Computed properties of TaZr3N4 (R-3m)

TaZr3N4 was derived from TaNb3N4 (R-3m; itself made from NbN by substitution) by replacing Nb by Zr.

How was it computed?
The geometry is from PBE (VASP, 520 eV cutoff) under symmetry constraints. Values from the machine-learned potential PET-OMat-S follow a separate relaxation.

Computing times, on virtual CPUs of a shared server
Method | k-points | One run
PBE (VASP) | 12×12×12 | 84 s on 4 CPUs
r2SCAN+rVV10 (VASP) | 12×12×12 | 2.3 min on 16 CPUs
PET-OMat-S | n/a | under 1 s on 1 CPU
One run is the wall time to compute the 8-atom cell from scratch, at fixed geometry with those k-points, plus any analysis of its bands, orbitals and charges, which differs between methods.

The density of states is a broadened average over interpolated bands, and can be 20% or more from the value at the Fermi level itself.

Where are the atoms?
The crystal is trigonal (R-3m). Its primitive cell in POSCAR format:
TaZr3N4
1.0
1.6081 2.7853 0
-1.6081 2.7853 0
0 -1.8569 10.5004
N Zr Ta
4 3 1
Direct
0.8718 0.8718 0.6155
0.1282 0.1282 0.3845
0.376 0.376 0.1281
0.624 0.624 0.8719
0.7515 0.7515 0.2545
0 0 0
0.2485 0.2485 0.7455
0.5 0.5 0.5

What does the calculation predict?
Method | Formation energy (eV/atom) | Volume per atom (Å³) | Bulk modulus (GPa) | Density of states at E_F (states/eV per atom)
PBE | −1.548 | 11.76 | n/a | 0.36
PET-OMat-S | −1.602 | 11.75 | 258 | n/a

It has no band gap in PBE, and the states at the Fermi level are mainly Zr d and Ta d. Local-orbital LDA in the program SIESTA disagrees on the formation energy, giving −2.232 eV/atom.

What is known of its stability?
At 0 K, PET-OMat-S finds it unstable, with imaginary vibration in a supercell of 32 atoms (down to 75i cm⁻¹).